Crystal record: AlNbCP (P3m1)

This crystal was modelled from AlNbCN (P3m1; itself made from NbN by substitution) by replacing N by P.

Method
The DFT code relaxed the cell in PBEsol, with the DFT code's soft PAW datasets, plane waves to 420 eV, Gaussian smearing of 0.1 eV.

Computing times, on virtual CPUs of a shared Intel Xeon (Granite Rapids) server
Method | k-points | One run
PBEsol | 14×14×7 | 36 s on 1 CPU
r2SCAN | 14×14×7 | 25 s on 1 CPU
One run is the wall time to compute the 4-atom cell from scratch, at fixed geometry with those k-points, plus any analysis of its bands, orbitals and charges, which differs between methods.

The formation energy's elemental references include diamond-cubic C and orthorhombic P. The plasma energy is the unscreened one, from the bands' slopes on the Fermi surface, which was sampled on a fine grid of its own, and not on the k-mesh. It is not the plasmon's energy, which is shifted by transitions between bands. Among metals that have been measured, Drude fits to optical data mostly come within 10% of such values for simple and noble metals. They are up to about 40% lower for transition metals and their compounds, and lower still for strongly correlated ones. The mean over directions is a root mean square. The product ρλ of resistivity and mean free path follows from the Fermi surface alone, which was sampled on a fine grid of its own, and not on the k-mesh. It assumes one mean free path λ for all electrons, and gives neither ρ nor λ by itself. The smaller it is, the less resistivity a thin film's or wire's surfaces add. As a guide to real films it is rough: among metals that have been measured, fits to resistivity against thickness match it for some, and are larger for most, at times tenfold. The mean over directions is a harmonic one, and can be far from the value in any one direction: here the values in the basal plane and along c differ by a factor of up to 2.0.

Structure
The crystal is trigonal (P3m1). Its primitive cell in extended XYZ format, in Å:
4
Lattice="3.6927 0 0 -1.8463 3.198 0 0 0 5.3652" pbc="T T T"
C 0 2.132 2.261
P 1.846 1.066 4.747
Al 0 2.132 0.264
Nb 1.846 1.066 2.224

Properties
Property | PBEsol
Formation energy (eV/atom) | −0.094
Volume per atom (Å³) | 15.84
Drude plasma energy (mean over directions), in eV | 4.27
Resistivity times mean free path, ρλ (mean over directions), in 10⁻¹⁶ Ω m² | 15.7

It has no band gap in PBEsol, and the states at the Fermi level are mainly Nb d. The machine-learned potential MACE-MPA-0 has no result, as it relaxes the crystal to another structure.

Stability
At 0 K, PBEsol finds no imaginary vibration in a supercell of 72 atoms.